Tetragonal Cd2SnSiP4 from first principles

The starting structure is a calculated one, made by putting other elements into a structure from the Materials Project or the Crystallography Open Database and relaxing it with the learned potential PET-OMat.

The geometry is from r2SCAN (our DFT code, 500 eV cutoff) under symmetry constraints. Single-point runs followed with the hybrid HSE06 (our DFT code) and the hybrid HISS+SOC (our DFT code). Values from PBEsol (our DFT code) follow a separate relaxation.

Computing times, on virtual CPUs of a shared AMD EPYC server
Method | k-points | One run
r2SCAN (our DFT code) | 6×6×6 | 74 s on 1 CPU
PBEsol (our DFT code) | 6×6×6 | 52 s on 1 CPU
mBEEF (VASP) | 6×6×6 | not given
r2SCAN+SOC (our DFT code) | 6×6×6 | 3.2 min on 2 CPUs
HSE06 (our DFT code) | 3×3×3 | 92 s on 1 CPU
HISS+SOC (our DFT code) | 3×3×3 | 5.2 min on 2 CPUs
One run is the wall time to compute the 8-atom cell from scratch, at fixed geometry with those k-points, plus any analysis of its bands, orbitals and charges, which differs between methods.

The formation energy's elemental references include orthorhombic P. HISS is a doubly range-separated hybrid on PBE, with exact exchange only at middle range.

The crystal is tetragonal (I-4). Its primitive cell in extended XYZ format, in Å:
8
Lattice="2.0068 -6.5877 0 6.8865 0.0222 0 -4.4466 3.2827 4.108" pbc="T T T"
Si 1.003 -3.294 2.054
P 6.842 -2.528 0.197
P -1.073 1.037 2.078
P -0.016 -2.511 3.911
P 3.14 -2.563 2.03
Cd 0 0 0
Cd 3.443 0.011 2.054
Sn 4.447 -3.283 0

Cd has 4 P at 2.56 to 2.59 Å; Si has 4 P at 2.26 Å; Sn has 4 P at 2.52 Å.

Property | Method and value
Band gap (eV) | r2SCAN gives 1.58, HSE06 gives 1.97, PBEsol gives 1.15, HISS+SOC gives 2.36
Formation energy (eV/atom) | r2SCAN gives −0.231, PBEsol gives −0.150
Volume per atom (Å³) | r2SCAN gives 23.32, PBEsol gives 22.91
Mean static permittivity | r2SCAN gives 12.9
Bulk modulus (GPa) | PBEsol gives 73
Harmonic-mean electron mass (m_e) | r2SCAN gives 0.140, PBEsol gives 0.110
Harmonic-mean hole mass (m_e) | r2SCAN gives 0.32, PBEsol gives 0.29

In r2SCAN the gap is direct; the valence edge is mainly P p.

At 0 K, r2SCAN finds no imaginary vibration at the zone centre.